Relaxed structures from a DFT study of interstitial C in TeO2 (P41212)

They can include metastable forms and reference structures, such as a clean host or a free molecule. Learned potentials proposed many of the starting structures, and made any amorphous part.

A periodic cell (CO32Te16, charge +2), relaxed in r2SCAN:
49
Lattice="-9.6885 0 0 0 -9.6885 0 -4.8443 -4.8443 7.7035" pbc="T T T"
Te -9.516 -4.675 0.038
C -8.085 -9.594 0.448
O -2.999 -6.084 0.388
O -7.948 -6.012 0.533
O -3.182 -1.194 0.504
O -7.984 -1.212 0.621
O -8.471 -8.848 1.399
O -4.096 -3.696 1.353
O -9.019 -3.536 1.449
O -4.073 -8.441 1.475
Te -2.502 -7.082 1.893
Te -7.238 -6.968 2.012
Te -2.575 -2.23 1.963
Te -7.397 -2.352 2.179
O -11.096 -10.282 2.393
O -11.031 -5.436 2.481
O -6.171 -5.325 2.546
O -6.203 -10.372 2.567
O -8.6 -6.628 3.25
O -3.766 -6.448 3.163
O -3.771 -11.453 3.351
O -8.658 -11.442 3.429
Te -4.707 -4.748 3.609
Te -9.963 -9.773 3.786
Te -4.98 -9.789 3.879
Te -9.842 -4.98 3.876
O -6.628 -3.401 4.185
O -11.534 -8.455 4.299
O -6.501 -8.291 4.314
O -11.456 -3.749 4.553
O -10.574 -10.851 5.226
O -10.294 -6.163 5.259
O -4.805 -5.633 5.288
O -5.564 -10.794 5.369
Te -7.169 -12.1 5.707
Te -7.45 -7.57 5.771
Te -11.929 -7.402 5.818
Te -11.903 -12.205 5.9
O -8.444 -9.29 6.184
O -13.245 -8.96 6.332
O -8.432 -4.09 6.261
O -5.93 -13.013 6.872
Te -5.885 -5.339 6.908
O -12.628 -4.386 6.975
O -10.726 -8.038 7.127
O -6.126 -7.938 7.115
O -10.591 -12.494 7.241
Te -9.565 -14.233 7.689
Te -9.576 -9.657 7.676

A periodic cell (CO32Te16, charge +4), relaxed in r2SCAN:
49
Lattice="-9.6885 0 0 0 -9.6885 0 -4.8443 -4.8443 7.7035" pbc="T T T"
O -7.991 -5.933 0.505
O -3.198 -1.271 0.502
O -7.953 -1.153 0.486
C -4.412 -7.435 0.577
O -3.673 -6.374 0.769
O -4.008 -8.529 1.16
O -4.159 -3.598 1.432
O -9.064 -3.541 1.431
O -9.109 -8.386 1.452
Te -7.507 -7.077 1.913
Te -2.513 -2.424 1.888
Te -7.441 -2.302 1.872
O -10.998 -10.384 2.337
O -6.058 -10.401 2.381
O -6.122 -5.566 2.404
Te -2.22 -7.241 2.501
O -10.984 -5.553 2.627
O -8.541 -11.443 3.349
O -8.574 -6.541 3.4
O -3.504 -11.585 3.508
O -3.711 -6.741 3.501
Te -9.763 -9.92 3.683
Te -5.042 -5.025 3.833
Te -5.153 -9.73 3.865
Te -9.701 -4.898 3.955
O -6.688 -8.588 4.338
O -11.419 -8.14 4.264
O -6.588 -3.686 4.313
O -11.405 -3.618 4.309
O -10.604 -10.822 5.118
Te -12.256 -12.008 5.309
O -5.542 -10.956 5.252
O -5.586 -6.141 5.253
O -10.355 -5.919 5.412
Te -7.079 -12.253 5.734
Te -7.153 -7.404 5.78
Te -12.146 -7.211 5.84
O -8.445 -4.368 6.179
O -8.439 -9.054 6.346
O -13.198 -8.904 6.272
O -13.178 -4.012 6.307
O -6.017 -12.746 7.189
O -6.023 -7.932 7.178
O -10.845 -7.728 7.157
O -10.276 -12.346 7.53
Te -9.558 -5.1 7.483
Te -14.399 -14.283 7.632
Te -9.753 -9.362 7.639
Te -14.362 -9.5 7.688

A periodic cell (CO32Te16), relaxed in r2SCAN:
49
Lattice="-9.6885 0 0 0 -9.6885 0 -4.8443 -4.8443 7.7035" pbc="T T T"
Te -4.677 -9.599 0.009
Te -4.737 -4.643 0.007
O -3.137 -5.951 0.494
O -7.787 -5.857 0.455
O -7.954 -1.084 0.599
O -3.014 -1.062 0.555
O -4.142 -3.462 1.336
O -4.229 -8.391 1.384
C -8.969 -8.234 1.385
O -9.044 -3.514 1.395
Te -2.625 -7.107 1.884
Te -7.135 -6.971 1.864
Te -7.403 -2.297 1.94
Te -2.526 -2.288 1.915
O -9.799 -8.095 2.24
O -5.942 -5.237 2.314
O -6.061 -10.408 2.424
O -10.865 -5.565 2.374
O -10.891 -10.485 2.514
O -3.651 -11.46 3.345
O -3.669 -6.542 3.333
O -8.202 -6.374 3.325
O -8.458 -11.481 3.41
Te -9.761 -5.031 3.801
Te -4.966 -9.863 3.853
Te -4.927 -4.903 3.861
Te -9.856 -9.94 3.991
O -6.632 -8.622 4.331
O -11.481 -8.684 4.425
O -11.46 -3.797 4.354
O -6.579 -3.695 4.384
O -10.25 -6.265 5.139
O -5.549 -6.163 5.12
O -10.389 -11.128 5.35
O -5.477 -10.988 5.275
Te -11.949 -7.414 5.732
Te -7.139 -7.445 5.707
Te -12.018 -12.375 5.759
Te -7.121 -12.257 5.784
O -13.34 -4.352 6.144
O -8.506 -8.992 6.236
O -13.304 -8.919 6.265
O -8.459 -4.137 6.281
O -6.049 -8.016 7.145
O -10.996 -12.958 7.231
O -5.999 -12.854 7.186
O -10.889 -7.896 7.212
Te -4.767 -4.874 7.572
Te -14.357 -9.528 7.695

A periodic cell (CO32Te16, charge -2), relaxed in r2SCAN:
49
Lattice="-9.6885 0 0 0 -9.6885 0 -4.8443 -4.8443 7.7035" pbc="T T T"
Te -4.707 -9.564 0.01
Te -9.493 -4.733 0.01
Te -4.737 -4.665 0.017
Te -9.48 -9.605 0.065
O -7.841 -5.79 0.412
O -7.864 -1.201 0.442
O -3.12 -5.858 0.511
O -3.044 -1.045 0.541
O -4.202 -3.406 1.31
O -4.234 -8.372 1.371
O -9.036 -3.513 1.377
C -8.952 -8.421 1.655
Te -7.354 -7.169 1.809
Te -2.516 -7.073 1.85
Te -7.373 -2.338 1.894
Te -2.54 -2.296 1.872
O -10.82 -5.506 2.303
O -5.848 -5.314 2.348
O -6.022 -10.42 2.385
O -10.873 -10.56 2.476
O -10.006 -8.133 2.462
O -8.413 -11.518 3.339
O -3.628 -11.437 3.321
O -8.208 -6.341 3.317
O -3.51 -6.51 3.354
Te -4.969 -9.861 3.835
Te -9.75 -5.037 3.797
Te -9.867 -9.788 3.87
Te -4.892 -4.945 3.885
O -11.461 -3.807 4.343
O -6.629 -8.666 4.383
O -11.555 -8.737 4.452
O -6.571 -3.779 4.461
O -10.29 -6.287 5.091
O -5.464 -6.258 5.125
O -5.458 -11.035 5.222
O -10.384 -11.097 5.253
Te -11.958 -12.288 5.703
Te -12.012 -7.426 5.732
Te -7.114 -7.42 5.718
Te -7.126 -12.254 5.78
O -13.408 -8.883 6.222
O -13.311 -4.251 6.244
O -8.525 -8.942 6.257
O -8.497 -4.12 6.264
O -10.965 -12.889 7.2
O -10.932 -7.951 7.172
O -6.1 -7.954 7.2
O -6.081 -12.74 7.265

A periodic cell (CO32Te16, charge -1, atomic moments summing to 0.6 μB), relaxed in r2SCAN:
49
Lattice="-9.6885 0 0 0 -9.6885 0 -4.8443 -4.8443 7.7035" pbc="T T T"
Te -4.696 -9.582 0.016
Te -9.492 -4.718 0.003
Te -4.726 -4.664 0.023
O -7.775 -5.813 0.429
O -3.121 -5.918 0.505
O -7.9 -1.178 0.485
O -3.037 -1.063 0.543
O -4.161 -3.443 1.33
O -4.221 -8.382 1.378
O -9.029 -3.53 1.393
C -8.969 -8.274 1.494
Te -7.24 -7.055 1.82
Te -2.559 -7.092 1.878
Te -7.383 -2.317 1.912
Te -2.534 -2.289 1.899
O -10.846 -5.531 2.338
O -5.887 -5.27 2.329
O -6.046 -10.4 2.393
O -9.879 -8.125 2.369
O -10.903 -10.505 2.504
O -8.446 -11.459 3.342
O -3.652 -11.45 3.33
O -3.587 -6.527 3.346
O -8.199 -6.331 3.311
Te -4.976 -9.856 3.842
Te -9.751 -5.041 3.797
Te -9.875 -9.866 3.948
Te -4.913 -4.927 3.875
O -6.64 -8.641 4.348
O -11.519 -8.708 4.434
O -11.474 -3.813 4.361
O -6.588 -3.736 4.416
O -10.263 -6.291 5.107
O -5.51 -6.215 5.125
O -5.479 -11.006 5.245
O -10.395 -11.123 5.298
Te -12.002 -12.337 5.733
Te -11.974 -7.419 5.738
Te -7.124 -7.437 5.719
Te -7.134 -12.262 5.784
O -13.339 -8.911 6.249
O -13.334 -4.297 6.204
O -8.505 -8.976 6.257
O -8.496 -4.124 6.27
O -11.002 -12.918 7.234
O -6.055 -12.808 7.225
O -6.06 -8.004 7.167
O -10.899 -7.927 7.192
Te -14.383 -14.489 7.693

A periodic cell (CO32Te16, charge +1, atomic moments summing to 0.7 μB), relaxed in r2SCAN:
49
Lattice="-9.6885 0 0 0 -9.6885 0 -4.8443 -4.8443 7.7035" pbc="T T T"
Te -9.524 -4.703 0.061
O -3.166 -1.187 0.44
C -8.092 -9.573 0.512
O -3.091 -6.087 0.5
O -7.888 -5.986 0.545
O -8.004 -1.209 0.653
O -4.13 -3.591 1.262
O -8.509 -8.831 1.454
O -4.103 -8.528 1.469
O -9.043 -3.573 1.478
Te -2.532 -7.179 1.924
Te -2.581 -2.218 1.919
Te -7.133 -6.904 2.035
Te -7.406 -2.362 2.239
O -11.133 -10.249 2.376
O -5.981 -5.347 2.421
O -11.003 -5.522 2.491
O -6.257 -10.35 2.609
O -3.808 -11.454 3.289
O -3.749 -6.686 3.271
O -8.475 -6.511 3.289
O -8.765 -11.396 3.371
Te -4.48 -4.71 3.553
Te -9.97 -9.764 3.76
Te -5.002 -9.789 3.898
Te -9.84 -4.98 3.868
O -6.894 -3.324 4.135
O -11.573 -8.495 4.295
O -6.469 -8.26 4.363
O -11.465 -3.747 4.594
O -10.571 -10.845 5.213
O -10.295 -6.199 5.221
O -5.63 -10.82 5.35
O -4.544 -5.544 5.324
Te -7.278 -12.081 5.717
Te -7.424 -7.553 5.823
Te -11.968 -7.396 5.782
Te -11.886 -12.193 5.934
O -8.431 -9.301 6.185
O -8.446 -4.145 6.241
O -13.307 -8.946 6.329
O -5.968 -13.015 6.779
Te -5.791 -5.306 6.803
O -12.59 -14.025 7.042
O -10.769 -8.043 7.079
O -10.53 -12.479 7.24
O -6.151 -8.002 7.192
Te -9.584 -14.292 7.668
Te -9.601 -9.641 7.659

A periodic cell (CO32Te16, charge +3, atomic moments summing to 0.7 μB), relaxed in r2SCAN:
49
Lattice="-9.6885 0 0 0 -9.6885 0 -4.8443 -4.8443 7.7035" pbc="T T T"
Te -4.689 -9.432 0.008
Te -4.757 -4.772 0.029
Te -9.473 -4.678 0.031
C -8.059 -9.6 0.374
O -7.911 -6.009 0.504
O -3.081 -6.041 0.46
O -3.241 -1.266 0.569
O -8.022 -1.218 0.565
O -8.403 -8.84 1.338
O -4.125 -8.463 1.521
O -4.173 -3.704 1.48
O -9.006 -3.549 1.464
Te -7.244 -6.983 1.983
Te -2.585 -7.04 1.97
Te -2.597 -2.293 2.01
Te -7.385 -2.351 2.12
O -11.049 -10.321 2.338
O -6.113 -10.407 2.466
O -11.055 -5.442 2.501
O -6.184 -5.29 2.498
O -8.622 -6.664 3.205
O -3.831 -6.449 3.293
O -3.724 -11.461 3.433
O -8.581 -11.396 3.416
Te -9.935 -9.756 3.734
Te -4.847 -4.751 3.699
Te -4.968 -9.795 3.826
Te -9.826 -5.005 3.864
O -6.639 -3.376 4.156
O -11.511 -8.457 4.28
O -6.599 -8.465 4.28
O -11.397 -3.712 4.491
O -10.487 -10.821 5.204
O -5.593 -10.79 5.329
O -10.268 -6.169 5.269
O -5.458 -5.728 5.279
Te -7.142 -12.033 5.662
Te -11.818 -12.176 5.848
Te -7.36 -7.635 5.771
Te -11.913 -7.407 5.801
O -8.415 -9.187 6.256
O -13.208 -8.979 6.319
O -8.209 -4.179 6.411
O -5.811 -12.912 6.801
O -12.652 -4.403 6.888
O -6.039 -7.892 7.102
Te -5.909 -5.14 7.088
O -10.496 -12.538 7.157
O -10.73 -7.993 7.157

A periodic cell (CO32Te16, charge +2), relaxed in r2SCAN:
49
Lattice="-9.6885 0 0 0 -9.6885 0 -4.8443 -4.8443 7.7035" pbc="T T T"
O -8.074 -5.951 0.478
O -3.054 -5.94 0.535
O -3.034 -1.056 0.498
O -8.438 -2.18 0.606
C -8.877 -3.308 0.998
O -8.943 -8.537 1.319
O -4.224 -3.474 1.339
O -4.15 -8.341 1.4
Te -7.488 -7.102 1.854
Te -2.516 -7.088 1.908
Te -2.592 -2.231 1.913
O -8.699 -3.707 2.163
O -10.82 -10.485 2.431
O -6.042 -10.287 2.437
O -10.995 -5.484 2.473
O -6.141 -5.474 2.45
Te -6.942 -2.345 2.564
O -3.687 -11.349 3.338
O -8.63 -6.672 3.292
O -3.693 -6.635 3.362
O -8.221 -11.27 3.703
Te -4.884 -5.087 3.787
Te -9.878 -9.76 3.881
Te -4.903 -9.648 3.886
Te -9.879 -5.072 3.936
O -11.515 -8.55 4.277
O -6.576 -8.419 4.261
O -6.597 -3.408 4.302
O -11.442 -3.706 4.36
O -5.599 -10.802 5.205
O -10.385 -10.926 5.277
O -10.449 -6.23 5.318
O -5.59 -5.995 5.268
Te -12.022 -7.467 5.748
Te -7.212 -7.39 5.701
Te -11.964 -12.251 5.756
Te -7.27 -12.058 5.799
O -13.422 -9.168 6.003
O -8.474 -8.992 6.217
O -13.231 -4.25 6.282
O -8.366 -4.061 6.258
O -5.962 -12.708 7.097
O -6.072 -7.988 7.073
O -10.843 -12.782 7.178
O -10.974 -8.113 7.157
Te -4.889 -9.664 7.425
Te -4.874 -14.268 7.553
Te -9.492 -14.312 7.694
Te -9.579 -9.517 7.675

A periodic cell (CO32Te16), relaxed in r2SCAN:
49
Lattice="-9.6885 0 0 0 -9.6885 0 -4.8443 -4.8443 7.7035" pbc="T T T"
Te -9.509 -4.73 0.015
O -2.926 -6.128 0.377
O -8.228 -6.234 0.612
O -3.412 -1.298 0.594
O -8.559 -1.102 0.772
O -4.126 -8.432 1.417
O -4.052 -3.768 1.478
O -8.895 -3.669 1.484
Te -2.475 -7.182 1.873
Te -7.396 -2.359 2
Te -2.654 -2.281 1.977
Te -7.551 -7.193 2.105
O -9.155 -8.359 2.211
O -6.072 -5.516 2.254
O -10.994 -10.252 2.351
O -6.158 -10.261 2.359
O -10.858 -5.528 2.409
O -3.678 -6.5 3.247
O -8.547 -11.326 3.305
O -3.76 -11.397 3.391
O -8.306 -6.253 3.573
Te -4.913 -5.023 3.631
Te -5.016 -9.671 3.718
Te -9.784 -9.607 3.666
O -6.81 -3.336 3.78
Te -9.851 -4.92 3.877
O -11.473 -8.433 4.266
O -6.583 -8.361 4.274
O -11.57 -3.686 4.374
O -5.693 -10.727 5.138
O -5.497 -6.035 5.115
O -10.554 -10.896 5.176
O -10.402 -6.079 5.264
Te -7.157 -12.061 5.406
Te -11.892 -12.096 5.729
Te -11.905 -7.452 5.8
Te -6.995 -7.271 5.797
O -5.675 -13.034 6.096
O -8.229 -9 6.324
O -8.338 -4.13 6.314
O -13.11 -9.151 6.358
O -12.748 -4.645 6.762
O -10.708 -12.619 7.141
O -10.702 -8.006 7.133
O -5.791 -7.894 7.104
Te -9.62 -14.26 7.626
Te -9.408 -9.606 7.626
C -13.564 -5.016 7.596
Te -5.95 -14.212 7.67

A periodic cell (CO32Te16, charge -1, atomic moments summing to 0.7 μB), relaxed in r2SCAN:
49
Lattice="-9.6885 0 0 0 -9.6885 0 -4.8443 -4.8443 7.7035" pbc="T T T"
Te -9.678 -4.681 0.113
Te -4.65 -4.703 0.06
O -7.417 -0.835 0.181
O -8.014 -5.97 0.629
O -2.953 -1.018 0.561
O -3.002 -5.862 0.68
O -4.154 -8.272 1.335
O -8.99 -8.442 1.432
O -4.169 -3.414 1.356
C -7.217 -1.117 1.367
Te -2.505 -2.256 1.908
Te -7.441 -7.136 1.999
Te -2.536 -7.119 1.997
Te -8.021 -2.939 2.138
O -6.479 -10.146 2.158
O -10.724 -10.508 2.542
O -6.078 -5.611 2.553
O -11.038 -5.544 2.654
O -3.582 -11.345 3.338
O -3.702 -6.714 3.437
O -8.54 -6.64 3.448
O -8.287 -11.638 3.953
Te -9.728 -9.829 3.981
Te -4.798 -9.755 3.98
Te -9.876 -4.999 4.026
Te -4.978 -5.035 3.954
O -11.144 -8.409 4.228
O -11.393 -3.578 4.428
O -6.471 -8.533 4.517
O -6.564 -3.847 4.561
O -5.509 -11.1 5.055
O -10.424 -10.795 5.449
O -3.63 -9.306 5.431
O -5.462 -6.147 5.401
O -10.447 -6.018 5.454
Te -7.2 -12.151 5.652
Te -12.008 -12.174 5.826
Te -12.048 -7.629 5.769
Te -7.15 -7.418 5.855
O -13.431 -3.977 6.203
O -8.543 -4.045 6.217
O -8.308 -9.098 6.336
O -10.7 -8.141 6.962
O -10.94 -12.789 7.259
O -6.082 -12.831 7.309
O -6.094 -7.906 7.347
Te -4.839 -14.225 7.644
Te -9.556 -14.298 7.697
O -13.147 -8.209 7.671

A periodic cell (CO32Te16), relaxed in r2SCAN:
49
Lattice="-9.6885 0 0 0 -9.6885 0 -4.8443 -4.8443 7.7035" pbc="T T T"
Te -4.65 -9.5 0.068
Te -4.671 -4.653 0.059
O -8.345 -3.381 0.13
O -7.329 -0.88 0.272
O -7.988 -6.011 0.533
O -3.052 -5.878 0.62
O -2.923 -1.046 0.572
O -8.944 -8.492 1.442
O -4.093 -8.305 1.408
O -4.132 -3.433 1.391
C -7.159 -1.173 1.46
Te -7.43 -7.13 1.954
Te -2.508 -7.053 1.97
Te -2.511 -2.254 1.966
O -6.366 -10.213 2.233
Te -8.158 -2.879 2.204
O -10.873 -5.396 2.434
O -6.07 -5.594 2.508
O -10.841 -10.464 2.638
O -3.681 -11.385 3.358
O -8.545 -6.606 3.396
O -3.575 -6.55 3.446
Te -5.02 -4.981 3.932
Te -9.827 -4.941 3.914
O -8.348 -11.565 4.047
Te -9.756 -9.85 4.042
Te -4.911 -9.812 3.971
O -11.278 -8.442 4.322
O -6.565 -8.537 4.394
O -11.366 -3.583 4.388
O -6.623 -3.827 4.553
O -5.635 -11.064 5.138
O -5.492 -6.164 5.33
O -10.488 -6.009 5.335
O -10.467 -10.785 5.52
O -3.856 -9.37 5.65
Te -7.279 -12.215 5.729
Te -11.975 -12.235 5.845
Te -11.869 -7.372 5.767
Te -7.152 -7.424 5.784
O -8.514 -4.152 6.249
O -13.376 -4.079 6.218
O -8.36 -9.082 6.298
O -10.647 -7.949 7.048
O -6.027 -8.032 7.175
O -6.046 -12.866 7.321
O -10.889 -12.847 7.257
Te -4.693 -9.584 7.397
Te -14.502 -14.266 7.661

A periodic cell (CO32Te16, charge +1, atomic moments summing to 0.7 μB), relaxed in r2SCAN:
49
Lattice="-9.6885 0 0 0 -9.6885 0 -4.8443 -4.8443 7.7035" pbc="T T T"
Te -4.712 -4.656 0.024
Te -4.642 -9.446 0.064
O -7.377 -0.855 0.393
O -7.975 -5.81 0.626
O -2.991 -5.768 0.614
O -8.802 -3.177 0.566
O -2.945 -0.971 0.581
O -4.257 -3.335 1.299
O -9 -8.364 1.385
O -4.085 -8.204 1.361
C -7.046 -1.183 1.525
Te -7.422 -7.088 1.908
Te -2.47 -7.026 1.9
Te -2.572 -2.254 1.917
O -6.224 -10.215 2.259
Te -7.707 -3.108 2.287
O -10.787 -5.402 2.418
O -10.687 -10.616 2.508
O -5.976 -5.619 2.506
O -3.625 -11.341 3.37
O -8.462 -6.591 3.415
O -3.496 -6.542 3.43
O -8.297 -11.629 3.899
Te -9.789 -4.983 3.944
Te -4.91 -5.038 3.937
Te -9.744 -9.908 3.964
Te -4.875 -9.754 4.064
O -11.37 -8.583 4.261
O -6.585 -8.579 4.381
O -11.395 -3.712 4.423
O -6.587 -3.782 4.487
O -5.578 -11.052 5.18
O -10.384 -6.201 5.312
O -5.457 -6.195 5.318
O -10.389 -10.917 5.417
Te -7.261 -12.206 5.714
Te -11.907 -7.428 5.663
Te -7.194 -7.414 5.727
Te -11.965 -12.246 5.801
O -3.904 -9.232 5.841
O -8.532 -8.963 6.215
O -13.382 -4.086 6.222
O -8.513 -4.124 6.224
O -11.009 -8.189 7.109
O -6.185 -8.074 7.17
O -6.09 -12.857 7.256
O -10.915 -12.803 7.262
Te -4.813 -9.537 7.546
Te -4.826 -14.244 7.654

A periodic cell (CO64Te32, charge +2), relaxed in r2SCAN:
97
Lattice="0 9.6885 -7.7035 9.6885 0 -7.7035 -9.6885 0 -7.7035" pbc="T T T"
O -1.365 8.996 -20.583
O 1.105 7.883 -19.675
Te -0.158 9.555 -19.271
Te 4.697 9.559 -19.238
O -1.703 6.063 -18.728
O -0.663 8.518 -17.775
O 4.143 8.49 -17.795
Te 2.579 7.135 -17.299
Te -2.233 7.156 -17.285
O 1.343 5.469 -16.83
O -3.548 5.559 -16.807
O 3.792 6.531 -16
O -5.961 6.617 -15.859
O -1.074 6.585 -15.907
Te -4.673 5.007 -15.398
Te 0.201 4.996 -15.407
O 1.834 8.524 -14.991
O 1.799 3.619 -14.87
O -3.041 3.698 -14.934
O -3.092 8.468 -14.87
O -7.971 8.423 -14.801
O 6.529 8.566 -14.808
O 1.218 0.786 -13.994
O 0.768 6.104 -13.996
O 5.537 6.072 -14.019
O -4.132 6.066 -13.925
Te -2.593 2.598 -13.481
Te 2.344 7.461 -13.533
Te 2.461 2.7 -13.375
Te -2.535 7.402 -13.411
Te 7.112 7.406 -13.424
Te -7.376 7.306 -13.271
O -6.161 4.271 -13.042
O 3.595 9.078 -12.971
O -1.323 4.218 -12.928
O 3.57 4.314 -12.903
O -6.163 8.949 -12.894
O -1.264 9.023 -12.927
O 1.177 8.082 -12.178
O -3.758 3.139 -12.09
O 1.124 3.09 -12.111
O 5.97 3.108 -12.027
O -3.706 7.939 -12.036
O 5.924 7.875 -12.035
Te -5.014 4.745 -11.635
Te -0.156 4.747 -11.554
Te 9.55 4.727 -11.544
Te 4.728 4.805 -11.46
Te 4.74 9.535 -11.542
O -1.699 1.246 -11.07
O 3.138 1.26 -11.057
O -6.594 6.128 -11.139
O 3.136 6.056 -10.999
O -1.706 6.178 -11.049
O -6.582 1.099 -10.937
O -5.683 3.668 -10.233
O 9.004 3.59 -10.132
O -0.696 3.676 -10.116
O 4.164 3.655 -10.093
O 4.249 8.429 -10.095
O 0.025 8.842 -10.088
Te 7.368 2.352 -9.746
Te -2.243 2.289 -9.607
Te 2.521 2.333 -9.641
Te -2.653 6.934 -9.608
Te 2.623 7.187 -9.571
Te -6.958 2.295 -9.536
O 1.311 0.687 -9.196
O -3.348 0.592 -9.054
O 5.976 0.795 -9.14
O -3.56 5.203 -9.118
O 1.244 5.622 -9.08
O 8.534 1.504 -8.475
Te -1.099 9.168 -8.478
O -7.777 0.441 -8.428
O -5.594 1.955 -8.285
O -1.311 6.636 -8.271
O -1.03 1.807 -8.239
O 3.609 1.824 -8.173
Te 0.165 0.169 -7.792
Te -4.575 0.158 -7.691
Te 4.874 0.266 -7.711
Te 0.145 5.019 -7.688
Te -4.71 4.853 -7.624
C -8.077 0.069 -7.253
O 1.697 3.708 -7.22
O -3.122 3.616 -7.134
O 0.758 1.237 -6.35
O 5.479 1.362 -6.303
O 0.647 6.144 -6.262
O -4.082 1.185 -6.191
Te 2.281 2.616 -5.793
Te -2.541 2.55 -5.685
O -1.306 4.205 -5.22
O 1.136 3.115 -4.392
Te 0.042 0.037 -4.072
O -1.8 1.204 -3.435

A periodic cell (CO64Te32, charge +4), relaxed in r2SCAN:
97
Lattice="0 9.6885 -7.7035 9.6885 0 -7.7035 -9.6885 0 -7.7035" pbc="T T T"
O -1.295 9.039 -20.686
O 1.128 7.963 -19.757
Te -0.154 9.581 -19.289
Te 4.635 9.606 -19.307
Te -0.127 4.927 -19.037
O -1.688 6.067 -18.748
O 4.139 8.5 -17.875
O -5.428 8.428 -17.765
O -0.688 8.488 -17.842
O -0.607 3.759 -17.673
Te 2.518 7.262 -17.428
Te -2.244 7.208 -17.293
O -3.525 5.56 -16.789
O 1.275 5.58 -16.846
O 3.679 6.796 -15.967
O -1.157 1.813 -15.921
O -5.934 6.664 -15.874
O -1.114 6.681 -15.914
Te -4.693 9.409 -15.653
Te 4.773 5.206 -15.493
Te -4.68 4.98 -15.425
Te 0.156 5.021 -15.398
O -3.196 8.364 -14.972
O -3.115 3.633 -14.931
O 1.717 3.743 -14.886
O -7.976 8.531 -14.933
O 6.597 8.587 -14.944
O 1.757 8.586 -14.83
O 5.527 6.122 -14.051
O 0.625 1.286 -13.992
O 0.691 6.148 -13.979
O -4.138 6.021 -13.923
Te -2.566 2.577 -13.453
Te 2.176 2.577 -13.481
Te -7.452 7.429 -13.49
Te 2.305 7.394 -13.501
Te 7.135 7.469 -13.531
Te -2.59 7.316 -13.423
O -6.101 4.199 -13.052
O -1.304 4.222 -13.008
O -6.168 9.063 -13.015
O 3.559 4.134 -12.918
O -1.298 9.015 -12.949
O 3.558 8.967 -12.883
O 1.06 3.115 -12.054
O -3.697 3.163 -12.058
O 6.007 7.925 -12.073
O -3.744 7.959 -12.112
O 1.138 7.845 -12.033
O 6.039 3.012 -11.875
Te -0.179 4.726 -11.59
Te -4.988 4.756 -11.639
Te -0.018 9.386 -11.616
Te 4.78 9.508 -11.562
Te 4.657 4.734 -11.535
O -1.734 1.223 -11.089
O -6.62 6.104 -11.096
O -1.808 6.069 -11.134
O -6.556 1.124 -11.021
O 3.101 1.219 -11.044
O 3.118 6.027 -11.023
O -5.689 3.634 -10.283
O -0.742 8.476 -10.151
Te -7.336 2.483 -10.051
O 4.16 3.638 -10.082
O -0.775 3.659 -10.131
Te -2.317 7.134 -9.656
Te -2.221 2.313 -9.645
Te 2.566 2.332 -9.613
Te 2.553 7.098 -9.569
Te 7.324 2.462 -9.468
O -3.572 0.481 -9.208
O 1.329 0.707 -9.058
O -8.363 0.753 -9.113
O 6.131 0.825 -9.147
O -3.6 5.49 -9.111
O 1.348 5.506 -9.024
O -1.15 6.577 -8.288
O -1.112 1.791 -8.224
O 3.698 1.834 -8.177
O -5.412 2.201 -7.864
Te -9.532 0.185 -7.761
Te 0.17 0.211 -7.665
Te 5.002 0.224 -7.728
Te 0.121 5.026 -7.665
C -4.392 2.245 -7.124
O 1.675 3.699 -7.042
O -3.635 3.262 -6.929
O -4.021 1.109 -6.535
O 5.511 1.277 -6.26
O 0.688 1.314 -6.19
O 0.578 6.16 -6.242
Te 2.395 2.529 -5.79
Te -2.18 2.403 -5.12
O -1.146 4.043 -5.034
O 1.426 2.998 -4.085
O -1.67 1.519 -3.387

A periodic cell (CO64Te32), relaxed in r2SCAN:
97
Lattice="0 9.6885 -7.7035 9.6885 0 -7.7035 -9.6885 0 -7.7035" pbc="T T T"
O -1.195 8.896 -20.495
Te 4.694 9.536 -19.223
O 1.293 7.952 -19.003
Te -0.129 9.491 -19.048
O -1.649 6.066 -18.69
O 4.164 8.351 -17.916
O -0.935 8.592 -17.601
Te -2.375 7.069 -17.265
Te 2.498 7.121 -17.242
O -3.445 5.293 -16.852
O 1.13 5.572 -16.801
O -1.248 6.583 -15.825
O 3.694 6.554 -15.79
Te -4.649 4.873 -15.452
Te 0.067 5.004 -15.356
Te 4.96 5.032 -15.39
O -3.046 8.53 -14.961
O -7.314 8.914 -15.016
O -3.039 3.588 -14.906
O 1.756 3.783 -14.889
O 6.666 8.536 -14.863
O 1.679 8.595 -14.795
O 0.664 1.354 -14.094
O -4.121 6.06 -14.093
O 0.6 6.148 -13.965
O 5.558 6.098 -13.95
C -7.174 8.562 -13.824
Te 2.276 2.618 -13.513
Te -2.593 7.391 -13.533
Te 2.257 7.422 -13.45
Te -2.524 2.537 -13.427
Te 7.159 7.392 -13.433
Te -8.197 6.9 -13.096
O -6.29 9.229 -13.083
O -1.261 4.108 -12.989
O 3.637 4.148 -13.019
O 3.577 8.999 -12.975
O -6.14 4.132 -12.905
O -1.288 8.964 -12.936
O -3.867 7.972 -12.241
O -3.679 3.133 -12.076
O 1.185 3.148 -12.06
O 6.029 3.06 -12.053
O 1.163 7.943 -11.991
O 5.999 7.92 -12.045
Te -0.125 4.732 -11.592
Te 4.733 4.676 -11.581
Te -0.146 9.53 -11.552
Te 4.704 9.545 -11.567
Te -5.007 4.726 -11.542
Te 9.52 4.626 -11.447
O 3.188 6.078 -11.218
O -6.565 1.205 -11.091
O -1.724 1.278 -11.074
O -1.803 6.068 -11.137
O 3.091 1.105 -11.032
O -6.61 5.868 -10.806
O 4.112 3.568 -10.178
O -5.395 3.526 -10.132
O 8.927 3.473 -10.074
O -0.715 3.672 -10.145
O -0.671 8.47 -10.09
O 4.1 8.474 -10.146
Te 7.31 2.203 -9.66
Te -7.046 2.357 -9.683
Te 2.622 7.023 -9.677
Te -2.32 7.116 -9.669
Te 2.552 2.234 -9.622
Te -2.313 2.336 -9.644
O 1.325 5.205 -9.59
O 6.027 0.581 -9.184
O -3.557 0.706 -9.185
O -8.498 0.821 -9.235
O 1.222 0.621 -9.108
O -3.625 5.578 -9.137
O 3.906 6.432 -8.466
O -1.144 6.484 -8.36
O 8.409 1.555 -8.219
O -6.001 1.747 -8.237
O 3.68 1.669 -8.228
O -1.155 1.788 -8.25
Te 0.292 4.989 -8.017
Te -9.557 0.246 -7.81
Te -4.657 0.178 -7.754
Te 4.98 0.074 -7.674
Te 0.07 0.163 -7.674
O 1.318 6.449 -7.44
O -3.039 3.716 -7.186
O 1.818 3.714 -7.209
O 5.497 1.218 -6.296
O -4.108 1.278 -6.328
O 0.626 1.347 -6.312
Te -2.513 2.592 -5.795
Te 2.26 2.551 -5.785
O -1.266 4.215 -5.212
O 1.137 3.071 -4.356
O -1.823 1.105 -3.362
